Relaxed structures: CdSO4

Biaxial strain was applied to CdSO4 in the (100) plane. Positive strain is tensile. The atoms and the rest of the lattice relaxed, so that the only stress is the imposed one.

CdSO4 (Pmn21), +1% biaxial strain in the (100) plane, relaxed in PBE (VASP):
{"group": "Pmn2_1", "cell": {"a": 6.539, "b": 4.906, "c": 4.936}, "sites": [["Cd", "2a", 0, 0.1212, 0.274], ["O", "2a", 0, 0.3796, 0.662], ["O", "2a", 0, 0.7058, 0.027], ["O", "4b", 0.1818, 0.8143, 0.602], ["S", "2a", 0, 0.6731, 0.7286]]}

CdSO4 (Pmn21), +2% biaxial strain in the (100) plane, relaxed in PBE (VASP):
{"group": "Pmn2_1", "cell": {"a": 6.491, "b": 4.955, "c": 4.985}, "sites": [["Cd", "2a", 0, 0.1157, 0.2803], ["O", "2a", 0, 0.3848, 0.6593], ["O", "2a", 0, 0.7071, 0.0231], ["O", "4b", 0.1831, 0.8157, 0.6024], ["S", "2a", 0, 0.6744, 0.7281]]}

CdSO4 (Pmn21), +3% biaxial strain in the (100) plane, relaxed in PBE (VASP):
{"group": "Pmn2_1", "cell": {"a": 6.443, "b": 5.003, "c": 5.034}, "sites": [["Cd", "2a", 0, 0.1114, 0.2862], ["O", "2a", 0, 0.3899, 0.6568], ["O", "2a", 0, 0.7084, 0.0193], ["O", "4b", 0.1845, 0.817, 0.6029], ["S", "2a", 0, 0.6757, 0.7276]]}

CdSO4 (Pmn21), +3% biaxial strain in the (100) plane, other dimensions held, relaxed in PBE (VASP):
{"group": "Pmn2_1", "cell": {"a": 6.588, "b": 5.003, "c": 5.034}, "sites": [["Cd", "2a", 0, 0.1156, 0.2819], ["O", "2a", 0, 0.3957, 0.6544], ["O", "2a", 0, 0.7105, 0.0203], ["O", "4b", 0.1812, 0.8236, 0.6057], ["S", "2a", 0, 0.6815, 0.7275]]}
